Relaxed structures: Sr4IrO6

In Sr4IrO6, one O atom in 24 was replaced by H, As or Br. All runs used one cell of 44 atoms, in which the atoms and the lattice relaxed.

Sr4IrO6 (R-3c), spin-polarized, relaxed in r2SCAN+D3(BJ):
{"group": "R-3c", "cell": {"a": 9.706, "c": 11.809}, "sites": [["Ir", "6b", 0, 0, 0], ["O", "36f", 0.0268, 0.1852, 0.9006], ["Sr", "6a", 0, 0, 0.25], ["Sr", "18e", 0, 0.3657, 0.75]]}

H substituting for O in Sr4IrO6 (R-3c), 1 in 24, spin-polarized, relaxed in r2SCAN:
44
Lattice="4.8742 2.7832 -7.9007 -4.9054 2.7947 -7.916 0.0058 5.6147 7.9215" pbc="T T T"
Sr -0.005 5.597 -12.882
O -1.084 4.292 -11.133
O 1.66 5.429 -11.116
H -0.591 6.965 -10.854
Ir -0.064 5.695 -9.93
O 0.615 4.064 -8.716
O -1.753 5.842 -8.69
O 1.013 6.98 -8.661
Ir 4.862 2.796 -7.907
Sr 1.793 8.718 -6.951
Sr 1.738 2.528 -6.91
Sr -3.595 5.579 -6.924
Sr -0.043 5.593 -6.945
O -3.208 3.037 -6.741
O 3.825 4.117 -6.728
O -0.644 9.656 -6.7
O 1.036 4.228 -5.165
O -1.656 5.414 -5.091
Sr 2.989 5.944 -5.074
O 0.652 7.133 -5.126
Sr -1.325 2.81 -4.962
Sr -1.797 8.125 -4.899
Ir 0.039 5.582 -3.951
Sr 1.733 2.989 -2.942
Sr -2.997 5.349 -2.919
Sr 1.259 8.446 -2.94
O -0.617 4.051 -2.776
O 1.77 5.718 -2.809
O -0.99 6.946 -2.729
O 0.586 1.542 -1.192
O -3.871 7.112 -1.175
O 3.159 8.156 -1.154
Sr -1.862 2.52 -1.014
Sr 0.074 5.61 -0.988
Sr -1.756 8.713 -0.995
Sr 3.573 5.605 -0.868
O -1.02 4.296 0.763
O -0.623 7.152 0.797
O 1.683 5.353 0.863
Ir -0.014 5.571 1.994
O -1.698 5.829 3.125
O 0.556 3.924 3.225
O 0.995 6.867 3.185
Sr -0.068 5.553 4.953

H substituting for O in Sr4IrO6 (R-3c), 1 in 24, spin-polarized, relaxed in PBEsol:
44
Lattice="4.8318 2.7864 -7.847 -4.8492 2.7656 -7.8652 0.0268 5.5709 7.8629" pbc="T T T"
Sr -0.006 5.564 -12.803
O -1.046 4.263 -11.042
O 1.641 5.396 -11.028
H -0.579 6.916 -10.788
Ir -0.049 5.643 -9.861
O 0.624 4.03 -8.66
O -1.708 5.798 -8.647
O 1.001 6.921 -8.623
Sr 1.748 2.523 -6.857
Sr -3.551 5.552 -6.878
Sr -0.032 5.552 -6.893
Sr 1.787 8.648 -6.903
O -3.174 3.001 -6.701
O 3.802 4.13 -6.666
O -0.618 9.583 -6.653
O 1.029 4.21 -5.122
O -1.65 5.366 -5.077
O 0.674 7.093 -5.115
Sr 2.974 5.925 -5.038
Sr -1.309 2.782 -4.922
Sr -1.746 8.071 -4.89
Ir 0.049 5.548 -3.93
Sr 1.703 2.991 -2.924
Sr -2.95 5.308 -2.911
Sr 1.297 8.373 -2.93
O 1.786 5.696 -2.779
O -0.632 4.022 -2.744
O -0.953 6.898 -2.731
O 0.62 1.545 -1.187
O -3.798 7.026 -1.189
O 3.176 8.124 -1.143
Sr -1.807 2.506 -0.998
Sr 0.087 5.565 -0.984
Sr -1.726 8.634 -0.995
Sr 3.552 5.588 -0.873
Ir -0.003 0.013 -0.003
O -1.015 4.261 0.745
O 1.697 5.335 0.837
O -0.591 7.106 0.796
Ir 0.006 5.543 1.975
O -1.672 5.787 3.116
O 0.564 3.921 3.183
O 1.023 6.851 3.164
Sr -0.023 5.531 4.914

H substituting for O in Sr4IrO6 (R-3c), 1 in 24, spin-polarized, relaxed in r2SCAN+D3(BJ):
44
Lattice="4.8523 2.7658 -7.8776 -4.8791 2.7814 -7.8887 0.0001 5.5937 7.8997" pbc="T T T"
Sr -0.005 5.579 -12.839
O -1.079 4.266 -11.102
O 1.658 5.403 -11.083
H -0.593 6.939 -10.819
Ir -0.066 5.668 -9.899
O 0.614 4.039 -8.688
O -1.753 5.812 -8.66
O 1.01 6.947 -8.626
Sr 1.734 2.512 -6.888
Sr -3.579 5.554 -6.902
Sr -0.045 5.561 -6.923
Sr 1.782 8.673 -6.924
O -3.187 3.022 -6.718
O 3.801 4.104 -6.705
O -0.641 9.611 -6.672
O 1.03 4.199 -5.149
O -1.648 5.384 -5.067
Sr 2.973 5.912 -5.058
O 0.645 7.105 -5.113
Sr -1.318 2.788 -4.941
Sr -1.787 8.092 -4.88
Ir 0.039 5.557 -3.937
Sr 1.726 2.972 -2.936
Sr -2.982 5.325 -2.901
Sr 1.252 8.415 -2.932
O -0.614 4.029 -2.76
O 1.762 5.695 -2.802
O -0.983 6.921 -2.716
O 0.582 1.537 -1.19
O -3.847 7.075 -1.172
O 3.136 8.119 -1.148
Sr -1.854 2.514 -1.008
Sr 0.076 5.586 -0.981
Sr -1.752 8.672 -0.99
Sr 3.559 5.578 -0.865
Ir -0.011 0.014 -0.007
O -1.021 4.276 0.76
O -0.628 7.12 0.799
O 1.683 5.331 0.859
Ir -0.016 5.546 1.991
O -1.702 5.805 3.126
O 0.557 3.905 3.215
O 0.99 6.839 3.18
Sr -0.072 5.527 4.94

H substituting for O in Sr4IrO6 (R-3c), 1 in 24, spin-polarized, relaxed in PBE0:
44
Lattice="4.8711 2.787 -7.8838 -4.8992 2.7909 -7.8997 0.0108 5.6189 7.9063" pbc="T T T"
Sr 0.003 5.591 -12.85
O -1.087 4.295 -11.117
O 1.67 5.424 -11.103
H -0.584 6.972 -10.836
Ir -0.061 5.697 -9.91
O 0.611 4.073 -8.696
O -1.753 5.858 -8.662
O 1.023 6.986 -8.639
Ir 4.856 2.798 -7.891
Sr 1.731 2.533 -6.896
Sr -3.591 5.574 -6.915
Sr -0.037 5.604 -6.94
Sr 1.804 8.729 -6.942
O -3.212 3.047 -6.73
O 3.827 4.097 -6.725
O -0.627 9.668 -6.693
O 1.041 4.244 -5.156
O -1.62 5.417 -5.062
Sr 2.988 5.946 -5.068
O 0.648 7.127 -5.102
Sr -1.317 2.805 -4.952
Sr -1.793 8.133 -4.877
Ir 0.049 5.589 -3.942
Sr 1.739 2.981 -2.929
Sr -2.985 5.334 -2.908
Sr 1.253 8.473 -2.928
O -0.596 4.068 -2.778
O 1.747 5.722 -2.818
O -0.977 6.939 -2.723
O 0.571 1.528 -1.189
O -3.865 7.132 -1.159
O 3.166 8.147 -1.148
Sr -1.871 2.517 -1.021
Sr 0.076 5.614 -0.982
Sr -1.742 8.732 -0.99
Sr 3.577 5.598 -0.856
O -1.001 4.303 0.77
O -0.609 7.147 0.8
O 1.668 5.353 0.877
Ir -0.008 5.57 1.993
O -1.674 5.824 3.105
O 0.549 3.925 3.217
O 0.984 6.857 3.18
Sr -0.068 5.546 4.946

H substituting for O in Sr4IrO6 (R-3c), 1 in 24, spin-polarized, relaxed in HSE06:
44
Lattice="4.8715 2.7874 -7.8833 -4.9004 2.7918 -7.8996 0.0108 5.6195 7.9058" pbc="T T T"
Sr 0.002 5.592 -12.85
O -1.087 4.296 -11.116
O 1.668 5.426 -11.102
H -0.584 6.972 -10.834
Ir -0.061 5.698 -9.91
O 0.61 4.074 -8.697
O -1.753 5.859 -8.662
O 1.022 6.987 -8.639
Ir 4.857 2.798 -7.891
Sr 1.731 2.532 -6.895
Sr -3.594 5.576 -6.915
Sr -0.038 5.605 -6.94
O -3.213 3.048 -6.731
O 3.827 4.097 -6.724
O -0.627 9.67 -6.694
O 1.04 4.245 -5.156
O -1.62 5.417 -5.062
Sr 2.987 5.949 -5.068
O 0.647 7.128 -5.101
Sr -1.316 2.805 -4.952
Sr -1.794 8.133 -4.877
Ir 0.048 5.59 -3.942
Sr 1.74 2.983 -2.929
Sr -2.985 5.334 -2.909
Sr 1.251 8.475 -2.928
O -0.596 4.068 -2.778
O 1.746 5.723 -2.818
O -0.978 6.94 -2.723
O 0.57 1.528 -1.189
O -3.866 7.134 -1.16
O 3.167 8.148 -1.148
Sr -1.873 2.517 -1.021
Sr 0.075 5.615 -0.982
Sr -1.743 8.735 -0.991
Sr 3.579 5.599 -0.856
O -1.002 4.305 0.77
O -0.609 7.148 0.8
O 1.667 5.353 0.877
Sr -3.067 5.945 0.94
Ir -0.008 5.571 1.993
O -1.674 5.825 3.105
O 0.548 3.927 3.216
O 0.985 6.858 3.18
Sr -0.068 5.546 4.946

As substituting for O in Sr4IrO6 (R-3c), 1 in 24, spin-polarized, relaxed in r2SCAN:
44
Lattice="4.8929 2.904 -8.0867 -4.8524 2.7662 -8.1112 0.0996 5.6161 8.0794" pbc="T T T"
Sr 0.067 5.682 -13.206
O -0.979 4.335 -11.349
O 1.671 5.571 -11.345
Ir -0.085 5.789 -10.123
O 0.691 4.134 -8.962
O -1.732 5.798 -8.83
O 1.027 7.007 -8.798
Sr -1.134 8.464 -8.652
Sr -3.571 5.581 -7.169
Sr -0.037 5.585 -7.102
Sr 1.814 2.597 -7.042
O 3.857 4.239 -6.977
O -3.156 3.069 -6.917
O -0.455 9.755 -6.779
Sr 2.979 6.136 -5.599
O 1.042 4.247 -5.317
O 0.728 7.148 -5.286
O -1.562 5.468 -5.131
Sr -1.278 2.806 -5.048
Sr -1.671 8.138 -4.985
Ir 0.173 5.567 -4.067
As 3.911 4.929 -3.237
Sr 1.364 8.57 -3.065
Sr 1.67 2.87 -3.021
Sr -2.803 5.304 -2.9
O -0.547 4.075 -2.824
O 2.087 5.487 -2.804
O -0.758 6.955 -2.812
O 0.589 1.463 -1.302
O -3.628 7.084 -1.198
O 3.299 8.178 -1.173
Sr -1.803 2.469 -1.099
Sr 0.279 5.63 -1.049
Sr -1.624 8.735 -1.036
Ir -4.741 8.37 -0.046
O -0.894 4.354 0.601
O -0.478 7.206 0.805
O 1.792 5.504 0.898
Sr -2.945 5.971 0.93
Ir 0.09 5.65 1.986
O 0.706 4.097 3.063
O -1.614 5.831 3.134
O 1.048 6.901 3.301
Sr -0.017 5.383 5.038

As substituting for O in Sr4IrO6 (R-3c), 1 in 24, spin-polarized, relaxed in PBEsol:
44
Lattice="4.8445 2.8695 -8.0319 -4.8135 2.7647 -8.0505 0.0756 5.5687 8.0176" pbc="T T T"
Sr 0.052 5.654 -13.107
O -0.984 4.314 -11.271
O 1.638 5.528 -11.255
Ir -0.095 5.747 -10.05
O 0.686 4.104 -8.906
O -1.722 5.756 -8.773
O 1.003 6.951 -8.741
Sr -1.143 8.406 -8.596
Sr -3.544 5.558 -7.11
Sr 1.797 2.577 -6.992
Sr -0.041 5.535 -7.044
O -3.132 3.053 -6.868
O 3.824 4.215 -6.924
O -0.477 9.692 -6.736
Sr 2.938 6.082 -5.55
O 1.028 4.196 -5.285
O 0.701 7.105 -5.263
O -1.567 5.426 -5.093
Sr -1.279 2.792 -5.008
Sr -1.677 8.075 -4.958
Ir 0.16 5.525 -4.035
As 3.871 4.882 -3.226
Sr 1.326 8.491 -3.061
Sr 1.641 2.852 -3.008
Sr -2.787 5.283 -2.879
O -0.56 4.032 -2.791
O 2.008 5.466 -2.812
O -0.778 6.918 -2.793
O 0.59 1.448 -1.289
O -3.627 7.025 -1.193
O 3.248 8.109 -1.166
Sr -1.787 2.465 -1.092
Sr 0.254 5.6 -1.046
Sr -1.638 8.659 -1.038
Ir -4.72 8.324 -0.043
O -0.897 4.333 0.608
O -0.512 7.161 0.788
O 1.769 5.442 0.88
Sr -2.937 5.928 0.935
Ir 0.067 5.608 1.968
O 0.681 4.043 3.047
O -1.634 5.8 3.131
O 1.01 6.841 3.258
Sr -0.04 5.327 4.994

As substituting for O in Sr4IrO6 (R-3c), 1 in 24, spin-polarized, relaxed in r2SCAN+D3(BJ):
44
Lattice="4.8752 2.8871 -8.0606 -4.825 2.7476 -8.08 0.0963 5.5893 8.0536" pbc="T T T"
Sr 0.073 5.648 -13.155
O -0.969 4.304 -11.312
O 1.678 5.533 -11.304
Ir -0.074 5.754 -10.087
O 0.698 4.098 -8.924
O -1.721 5.769 -8.801
O 1.037 6.968 -8.762
Sr -1.121 8.411 -8.619
Sr -3.547 5.547 -7.137
Sr -0.033 5.548 -7.079
Sr 1.813 2.579 -7.019
O -3.134 3.047 -6.887
O 3.84 4.218 -6.949
O -0.454 9.693 -6.743
Sr 2.968 6.101 -5.585
O 1.046 4.223 -5.291
O 0.726 7.11 -5.268
O -1.558 5.432 -5.117
Sr -1.276 2.788 -5.028
Sr -1.661 8.098 -4.967
Ir 0.175 5.538 -4.051
As 3.9 4.917 -3.23
Sr 1.37 8.517 -3.051
Sr 1.671 2.857 -3.009
Sr -2.795 5.281 -2.887
O -0.542 4.055 -2.812
O 2.075 5.478 -2.799
O -0.756 6.919 -2.805
O 0.592 1.46 -1.3
O -3.604 7.04 -1.194
O 3.283 8.13 -1.17
Sr -1.789 2.456 -1.093
Sr 0.281 5.606 -1.042
Sr -1.616 8.687 -1.032
Ir -4.717 8.322 -0.039
O -0.888 4.329 0.596
O -0.48 7.174 0.802
O 1.786 5.47 0.896
Sr -2.935 5.937 0.933
Ir 0.088 5.62 1.981
O 0.706 4.069 3.06
O -1.615 5.802 3.131
O 1.043 6.872 3.292
Sr -0.018 5.359 5.023

As substituting for O in Sr4IrO6 (R-3c), 1 in 24, spin-polarized, relaxed in PBE0:
44
Lattice="4.8757 2.941 -8.0866 -4.8499 2.7834 -8.1265 0.1237 5.605 8.0645" pbc="T T T"
Sr 0.031 5.72 -13.202
O -0.992 4.349 -11.376
O 1.665 5.615 -11.366
Ir -0.076 5.8 -10.121
O 0.712 4.145 -8.958
O -1.719 5.812 -8.824
O 1.039 7.055 -8.798
Sr -1.118 8.463 -8.672
Sr -0.022 5.612 -7.133
Sr 1.803 2.61 -7.039
O -3.201 3.114 -6.961
O 3.845 4.251 -6.996
O -0.42 9.784 -6.816
Sr 3 6.181 -5.616
O 1.02 4.288 -5.313
O 0.732 7.123 -5.254
Sr -1.283 2.812 -5.058
O -1.542 5.475 -5.143
Sr -1.681 8.158 -5.008
Ir 0.175 5.571 -4.078
As 3.884 4.975 -3.249
Sr 1.343 8.632 -3.095
Sr 1.695 2.876 -3.01
O -0.537 4.122 -2.861
Sr -2.827 5.298 -2.914
O 2.061 5.497 -2.806
O -0.732 6.937 -2.848
O 0.56 1.483 -1.317
O -3.589 7.142 -1.213
O 3.365 8.188 -1.15
Sr -1.814 2.479 -1.108
Sr 0.283 5.654 -1.053
Sr -1.594 8.779 -1.063
Ir -4.714 8.384 -0.081
O -0.868 4.365 0.589
O -0.473 7.222 0.789
Sr 1.282 2.835 0.924
O 1.792 5.539 0.882
Sr -2.915 5.982 0.881
Ir 0.103 5.666 1.964
O 0.73 4.129 3.031
O -1.593 5.831 3.094
O 1.053 6.915 3.287
Sr 0 5.375 5.011

As substituting for O in Sr4IrO6 (R-3c), 1 in 24, spin-polarized, relaxed in HSE06:
44
Lattice="4.8758 2.9415 -8.0862 -4.8513 2.7836 -8.127 0.1246 5.6061 8.0646" pbc="T T T"
Sr 0.031 5.721 -13.203
O -0.993 4.35 -11.376
O 1.663 5.616 -11.365
Ir -0.077 5.801 -10.121
O 0.711 4.147 -8.96
O -1.719 5.812 -8.824
O 1.038 7.056 -8.799
Sr -1.118 8.466 -8.672
Sr -0.022 5.613 -7.133
Sr 1.804 2.609 -7.038
O -3.202 3.116 -6.961
O 3.845 4.251 -6.995
O -0.42 9.787 -6.816
Sr 3.001 6.184 -5.613
O 1.019 4.289 -5.313
O 0.732 7.124 -5.253
Sr -1.282 2.812 -5.058
O -1.542 5.476 -5.142
Sr -1.682 8.157 -5.008
Ir 0.174 5.571 -4.078
As 3.884 4.974 -3.248
Sr 1.341 8.635 -3.095
Sr 1.694 2.877 -3.01
O -0.536 4.122 -2.861
Sr -2.827 5.297 -2.914
O 2.061 5.498 -2.808
O -0.732 6.937 -2.848
O 0.559 1.483 -1.317
O -3.59 7.144 -1.213
Sr -1.815 2.478 -1.108
Sr 0.283 5.654 -1.053
O 3.366 8.189 -1.15
Sr -1.595 8.782 -1.063
Ir -4.714 8.386 -0.081
O -0.868 4.367 0.59
O -0.472 7.223 0.789
Sr 1.281 2.835 0.923
O 1.793 5.54 0.882
Sr -2.914 5.985 0.88
Ir 0.103 5.668 1.964
O 0.729 4.13 3.031
O -1.592 5.833 3.094
O 1.054 6.915 3.287
Sr 0 5.377 5.012

Br substituting for O in Sr4IrO6 (R-3c), 1 in 24, spin-polarized, relaxed in r2SCAN:
44
Lattice="4.8884 2.8359 -7.9764 -5.0304 2.8423 -8.0616 0.0651 5.6233 7.9992" pbc="T T T"
Sr 0.03 5.543 -13.089
O -1.148 4.343 -11.269
Br -0.774 7.606 -11.34
O 1.657 5.412 -11.2
Ir -0.068 5.641 -9.98
O 0.55 4.069 -8.824
O -1.833 5.869 -8.808
O 1.021 6.94 -8.7
Sr -1.407 8.501 -8.695
Sr -3.759 5.639 -7.062
Sr 1.738 2.598 -6.95
Sr -0.189 5.622 -7.027
O -3.279 3.073 -6.908
O 3.865 4.122 -6.793
O -0.641 9.731 -6.804
Sr 2.814 6.091 -5.359
O 0.516 7.245 -5.278
O 0.931 4.316 -5.245
O -1.757 5.422 -5.124
Sr -1.338 2.792 -4.989
Sr -1.9 8.206 -4.958
Ir -0.04 5.659 -4.031
Sr 1.686 2.969 -2.986
O 1.618 5.953 -2.961
Sr 1.255 8.497 -3.027
O -0.613 4.079 -2.773
Sr -2.857 5.311 -2.843
O -1.02 6.998 -2.795
O 0.587 1.488 -1.235
O -3.889 7.133 -1.231
O 3.229 8.169 -1.118
Sr -1.811 8.782 -1.058
Sr -1.84 2.488 -1.046
Sr 0.112 5.683 -1.021
Ir -4.948 8.447 -0.069
O -0.995 4.336 0.67
O -0.604 7.216 0.805
O 1.718 5.503 0.851
Sr -3.095 5.946 0.886
Ir 0.013 5.657 1.971
O 0.674 4.132 3.066
O -1.693 5.817 3.106
O 1.005 6.951 3.267
Sr -0.058 5.457 4.99

Br substituting for O in Sr4IrO6 (R-3c), 1 in 24, spin-polarized, relaxed in PBEsol:
44
Lattice="4.8416 2.8031 -7.9241 -4.977 2.835 -7.9964 0.0401 5.5757 7.938" pbc="T T T"
Sr 0.012 5.515 -13.001
O -1.128 4.322 -11.173
Br -0.768 7.536 -11.241
O 1.625 5.372 -11.105
Ir -0.063 5.592 -9.908
O 0.56 4.031 -8.772
O -1.789 5.818 -8.756
O 1.007 6.865 -8.654
Sr -1.416 8.45 -8.638
Sr -3.712 5.603 -6.997
Sr -0.177 5.559 -6.969
Sr 1.746 8.712 -7.036
Sr 1.736 2.574 -6.891
O -3.251 3.056 -6.856
O 3.833 4.11 -6.73
O -0.672 9.64 -6.736
Sr 2.808 6.031 -5.31
O 0.921 4.262 -5.206
O 0.51 7.173 -5.237
O -1.77 5.386 -5.11
Sr -1.345 2.792 -4.96
Sr -1.89 8.135 -4.937
Ir -0.052 5.614 -4.004
Sr 1.652 2.961 -2.969
Sr 1.238 8.403 -3.016
O 1.619 5.875 -2.918
O -0.633 4.061 -2.757
Sr -2.846 5.308 -2.825
O -1.016 6.967 -2.778
O 0.601 1.497 -1.243
O -3.871 7.065 -1.236
O 3.186 8.106 -1.111
Sr -1.833 8.699 -1.058
Sr -1.796 2.476 -1.029
Sr 0.096 5.658 -1.015
Ir -4.918 8.395 -0.063
O -1.004 4.324 0.672
O 1.687 5.425 0.84
O -0.634 7.178 0.789
Ir -0.013 5.616 1.952
O 0.614 4.069 3.052
O -1.714 5.801 3.093
O 0.969 6.889 3.22
Sr -0.071 5.42 4.95

Br substituting for O in Sr4IrO6 (R-3c), 1 in 24, spin-polarized, relaxed in r2SCAN+D3(BJ):
44
Lattice="4.8724 2.8218 -7.9508 -4.9988 2.8237 -8.028 0.0611 5.5975 7.972" pbc="T T T"
Sr 0.045 5.509 -13.039
Br -0.756 7.569 -11.305
O -1.134 4.316 -11.229
O 1.665 5.385 -11.158
Ir -0.059 5.613 -9.943
O 0.559 4.043 -8.786
O -1.823 5.839 -8.776
O 1.024 6.909 -8.664
Sr -1.392 8.451 -8.669
Sr -3.73 5.607 -7.029
Sr -0.184 5.592 -7
Sr 1.738 2.583 -6.926
O -3.25 3.053 -6.876
O 3.851 4.105 -6.767
O -0.637 9.68 -6.778
Sr 2.806 6.057 -5.347
O 0.521 7.215 -5.259
O 0.935 4.289 -5.226
O -1.748 5.396 -5.104
Sr -1.328 2.778 -4.969
Sr -1.884 8.166 -4.937
Ir -0.033 5.631 -4.014
Sr 1.686 2.957 -2.976
Sr 1.26 8.454 -3.011
O 1.625 5.918 -2.947
O -0.607 4.053 -2.759
Sr -2.842 5.287 -2.826
O -1.008 6.968 -2.78
O 0.591 1.483 -1.23
O -3.864 7.091 -1.226
O 3.211 8.13 -1.12
Sr -1.797 8.735 -1.05
Sr -1.828 2.476 -1.038
Sr 0.119 5.653 -1.016
Ir -4.921 8.402 -0.063
O -0.991 4.31 0.664
O -0.602 7.183 0.801
O 1.716 5.471 0.85
Sr -3.079 5.915 0.888
Ir 0.013 5.627 1.966
O 0.668 4.104 3.062
O -1.692 5.791 3.099
O 1.002 6.92 3.258
Sr -0.061 5.434 4.973

Br substituting for O in Sr4IrO6 (R-3c), 1 in 24, spin-polarized, relaxed in PBE0:
44
Lattice="4.8723 2.8382 -7.9538 -5.0419 2.8448 -8.0559 0.0788 5.6166 7.981" pbc="T T T"
Sr 0.011 5.55 -13.065
O -1.167 4.355 -11.252
Br -0.792 7.609 -11.316
O 1.631 5.414 -11.181
Ir -0.086 5.644 -9.964
O 0.528 4.075 -8.813
O -1.841 5.876 -8.793
O 1.003 6.936 -8.689
Sr -1.415 8.496 -8.669
Sr -3.774 5.644 -7.061
Sr -0.201 5.623 -7.019
Sr 1.721 2.599 -6.936
O -3.3 3.091 -6.909
O 3.856 4.105 -6.786
O -0.634 9.747 -6.807
Sr 2.798 6.097 -5.339
O 0.497 7.237 -5.269
O 0.92 4.328 -5.238
O -1.748 5.418 -5.105
Sr -1.337 2.787 -4.979
Sr -1.91 8.204 -4.947
Ir -0.047 5.658 -4.027
Sr 1.679 2.958 -2.978
O 1.594 5.958 -2.971
Sr 1.236 8.5 -3.026
O -0.609 4.084 -2.774
Sr -2.854 5.292 -2.84
O -1.028 6.982 -2.795
O 0.573 1.476 -1.23
O -3.893 7.148 -1.231
Sr -1.852 2.48 -1.05
O 3.237 8.153 -1.107
Sr -1.808 8.788 -1.062
Sr 0.113 5.68 -1.022
Ir -4.945 8.445 -0.083
O -0.988 4.34 0.671
O 1.715 5.506 0.849
O -0.594 7.201 0.808
Sr -3.084 5.947 0.871
Ir 0.019 5.652 1.965
O 0.667 4.136 3.049
O -1.678 5.809 3.09
O 1.008 6.936 3.262
Sr -0.054 5.443 4.976

Br substituting for O in Sr4IrO6 (R-3c), 1 in 24, spin-polarized, relaxed in HSE06:
44
Lattice="4.8724 2.8385 -7.9534 -5.0437 2.8456 -8.0563 0.0792 5.6174 7.9809" pbc="T T T"
Sr 0.009 5.552 -13.066
O -1.168 4.356 -11.252
Br -0.793 7.609 -11.315
O 1.63 5.415 -11.181
Ir -0.087 5.645 -9.964
O 0.526 4.076 -8.814
O -1.841 5.876 -8.793
O 1.003 6.936 -8.69
Sr -1.416 8.499 -8.669
Sr -3.777 5.645 -7.062
Sr -0.201 5.624 -7.019
Sr 1.721 2.599 -6.936
O -3.301 3.093 -6.91
O 3.856 4.105 -6.786
O -0.634 9.749 -6.807
Sr 2.797 6.1 -5.337
O 0.496 7.237 -5.268
O 0.919 4.329 -5.238
O -1.748 5.418 -5.105
Sr -1.337 2.787 -4.979
Sr -1.912 8.204 -4.947
Ir -0.048 5.659 -4.027
Sr 1.679 2.959 -2.978
O 1.593 5.959 -2.971
Sr 1.233 8.502 -3.027
O -0.609 4.085 -2.775
Sr -2.854 5.291 -2.841
O -1.03 6.983 -2.796
O 0.573 1.476 -1.23
O -3.894 7.151 -1.231
Sr -1.853 2.478 -1.05
O 3.238 8.154 -1.106
Sr -1.81 8.792 -1.062
Sr 0.112 5.681 -1.022
Ir -4.946 8.447 -0.084
O -0.989 4.341 0.672
O 1.714 5.508 0.849
O -0.593 7.202 0.809
Sr -3.084 5.949 0.87
Ir 0.019 5.653 1.965
O 0.668 4.137 3.048
O -1.677 5.81 3.089
O 1.008 6.937 3.262
Sr -0.053 5.444 4.976
